Relaxed structures: CdHg3Sn2Si2P8

In CdHg3Sn2Si2P8, every Sn atom was replaced by Ge or Pb. Each began in the structure of CdHg3Sn2Si2P8, and the atoms and the lattice relaxed within its symmetry.

CdHg3Ge2Si2P8 (C2), relaxed in PBEsol (GPAW):
{"group": "C2", "cell": {"a": 7.985, "b": 10.96, "c": 8.02, "beta": 90.0}, "sites": [["Cd", "2b", 0, 0.0005, 0.5], ["Ge", "2a", 0, 0.4949, 0], ["Ge", "2b", 0, 0.4956, 0.5], ["Hg", "2a", 0, 0.0028, 0], ["Hg", "4c", 0.2426, 0.2506, 0.7483], ["P", "4c", 0.0188, 0.1282, 0.2517], ["P", "4c", 0.0217, 0.6278, 0.7503], ["P", "4c", 0.2428, 0.3732, 0.4776], ["P", "4c", 0.2436, 0.3724, 0.0193], ["Si", "4c", 0.2319, 0.2508, 0.2489]]}

CdHg3Pb2Si2P8 (C2), relaxed in PBEsol (GPAW):
{"group": "C2", "cell": {"a": 8.17, "b": 11.376, "c": 8.164, "beta": 90.01}, "sites": [["Cd", "2b", 0, 0.0063, 0.5], ["Hg", "2a", 0, 0.0104, 0], ["Hg", "4c", 0.2315, 0.2522, 0.7493], ["P", "4c", 0.0165, 0.6421, 0.7505], ["P", "4c", 0.026, 0.1314, 0.2518], ["P", "4c", 0.2337, 0.8628, 0.9785], ["P", "4c", 0.2352, 0.8628, 0.5237], ["Pb", "2a", 0, 0.4912, 0], ["Pb", "2b", 0, 0.4922, 0.5], ["Si", "4c", 0.2417, 0.2487, 0.249]]}

CdHg3Ge2Si2P8 (C2), held on the lattice of CdHg3Sn2Si2P8, relaxed in r2SCAN (VASP):
{"group": "C2", "cell": {"a": 8.17, "b": 11.196, "c": 8.181, "beta": 90.0}, "sites": [["Cd", "2b", 0, 0.0014, 0.5], ["Ge", "2a", 0, 0.4928, 0], ["Ge", "2b", 0, 0.4932, 0.5], ["Hg", "2a", 0, 0.005, 0], ["Hg", "4c", 0.2373, 0.2508, 0.7494], ["P", "4c", 0.0224, 0.6269, 0.7503], ["P", "4c", 0.0225, 0.1296, 0.251], ["P", "4c", 0.2409, 0.3726, 0.4756], ["P", "4c", 0.2428, 0.3729, 0.0219], ["Si", "4c", 0.2314, 0.251, 0.2488]]}

CdHg3Ge2Si2P8 (C2), held on the lattice of CdHg3Sn2Si2P8, relaxed in PBEsol (GPAW):
{"group": "C2", "cell": {"a": 8.12, "b": 11.182, "c": 8.138, "beta": 90.01}, "sites": [["Cd", "2b", 0, 0.0016, 0.5], ["Ge", "2a", 0, 0.4935, 0], ["Ge", "2b", 0, 0.4941, 0.5], ["Hg", "2a", 0, 0.0044, 0], ["Hg", "4c", 0.2393, 0.251, 0.7489], ["P", "4c", 0.0205, 0.129, 0.2516], ["P", "4c", 0.0206, 0.6272, 0.7502], ["P", "4c", 0.2434, 0.3728, 0.4775], ["P", "4c", 0.2444, 0.3724, 0.0202], ["Si", "4c", 0.2327, 0.2507, 0.2491]]}
